Relaxed structures: Sc2InGaO6

A uniaxial stress strained Sc2InGaO6 along [010]. Positive strain is tensile. Indices refer to the conventional cell of the ordered crystal (Cm). The atoms and the rest of the lattice relaxed, so that the only stress is the imposed one.

Sc2InGaO6 (Cm), -1.5% uniaxial strain along [010], relaxed in PBE:
{"group": "Cm", "cell": {"a": 11.505, "b": 3.169, "c": 6.947, "beta": 105.51}, "sites": [["Ga", "2a", 0.3531, 0, 0.6538], ["In", "2a", 0.1494, 0.5, 0.3363], ["O", "2a", 0.0194, 0.5, 0.7913], ["O", "2a", 0.1678, 0, 0.5466], ["O", "2a", 0.2099, 0, 0.1441], ["O", "2a", 0.286, 0.5, 0.8573], ["O", "2a", 0.3507, 0.5, 0.4815], ["O", "2a", 0.4679, 0, 0.1997], ["Sc", "2a", 0.136, 0, 0.8269], ["Sc", "2a", 0.3599, 0.5, 0.1624]]}

Sc2InGaO6 (Cm), -0.75% uniaxial strain along [010], relaxed in PBE:
{"group": "Cm", "cell": {"a": 11.47, "b": 3.193, "c": 6.974, "beta": 105.66}, "sites": [["Ga", "2a", 0.3547, 0, 0.6474], ["In", "2a", 0.1491, 0.5, 0.3372], ["O", "2a", 0.0191, 0.5, 0.79], ["O", "2a", 0.1704, 0, 0.5476], ["O", "2a", 0.2089, 0, 0.146], ["O", "2a", 0.2822, 0.5, 0.8609], ["O", "2a", 0.3516, 0.5, 0.4803], ["O", "2a", 0.4671, 0, 0.2006], ["Sc", "2a", 0.1377, 0, 0.8287], ["Sc", "2a", 0.3592, 0.5, 0.1613]]}

Sc2InGaO6 (Cm), +0.75% uniaxial strain along [010], relaxed in PBE:
{"group": "Cm", "cell": {"a": 11.466, "b": 3.241, "c": 7.099, "beta": 106.53}, "sites": [["Ga", "2a", 0.36, 0, 0.626], ["In", "2a", 0.1484, 0.5, 0.3384], ["O", "2a", 0.0175, 0.5, 0.7847], ["O", "2a", 0.1794, 0, 0.5516], ["O", "2a", 0.2053, 0, 0.1517], ["O", "2a", 0.2711, 0.5, 0.8746], ["O", "2a", 0.354, 0.5, 0.4729], ["O", "2a", 0.4651, 0, 0.2051], ["Sc", "2a", 0.1419, 0, 0.8336], ["Sc", "2a", 0.3573, 0.5, 0.1614]]}

Sc2InGaO6 (Cm), +1.5% uniaxial strain along [010], relaxed in PBE:
{"group": "Cm", "cell": {"a": 11.469, "b": 3.265, "c": 7.106, "beta": 106.77}, "sites": [["Ga", "2a", 0.3608, 0, 0.6228], ["In", "2a", 0.1484, 0.5, 0.3384], ["O", "2a", 0.0176, 0.5, 0.7836], ["O", "2a", 0.1807, 0, 0.5519], ["O", "2a", 0.2046, 0, 0.1523], ["O", "2a", 0.2695, 0.5, 0.8767], ["O", "2a", 0.3541, 0.5, 0.472], ["O", "2a", 0.4646, 0, 0.2062], ["Sc", "2a", 0.1424, 0, 0.8342], ["Sc", "2a", 0.3574, 0.5, 0.1619]]}

Sc2InGaO6 (Cm), +1.5% uniaxial strain along [010], other dimensions held, relaxed in PBE:
{"group": "Cm", "cell": {"a": 11.463, "b": 3.265, "c": 7.084, "beta": 106.23}, "sites": [["Ga", "2a", 0.3607, 0, 0.6232], ["In", "2a", 0.1482, 0.5, 0.3395], ["O", "2a", 0.0173, 0.5, 0.7831], ["O", "2a", 0.1804, 0, 0.5523], ["O", "2a", 0.2047, 0, 0.1527], ["O", "2a", 0.2698, 0.5, 0.8759], ["O", "2a", 0.354, 0.5, 0.4719], ["O", "2a", 0.465, 0, 0.2056], ["Sc", "2a", 0.142, 0, 0.8349], ["Sc", "2a", 0.3578, 0.5, 0.161]]}
